Relaxed structures: SnGe

Superlattices of SnGe and SnSi were built with (11-20) interfaces. Each has n planes of Ge and then n of Si, and n was varied. Each stands free: its atoms and lattice relaxed, so the two kinds of layer share one in-plane lattice. The two pure crystals are given unstrained, in the same structure.

Sn2SiGe (P2/m), 1 + 1 superlattice, relaxed in PBE (VASP):
{"group": "P2/m", "cell": {"a": 7.495, "b": 4.304, "c": 7.633, "beta": 109.23}, "sites": [["Ge", "2n", 0.3117, 0.5, 0.4549], ["Si", "2m", 0.1755, 0, 0.5476], ["Sn", "2m", 0.3041, 0, 0.9131], ["Sn", "2n", 0.1939, 0.5, 0.0841]]}

Sn2SiGe (P2/c), 2 + 2 superlattice, relaxed in PBE (VASP):
{"group": "P2/c", "cell": {"a": 7.639, "b": 8.624, "c": 7.467, "beta": 109.05}, "sites": [["Ge", "4g", 0.4522, 0.1327, 0.5634], ["Si", "4g", 0.4537, 0.3832, 0.0716], ["Sn", "4g", 0.0813, 0.1274, 0.445], ["Sn", "4g", 0.0895, 0.3775, 0.9453]]}
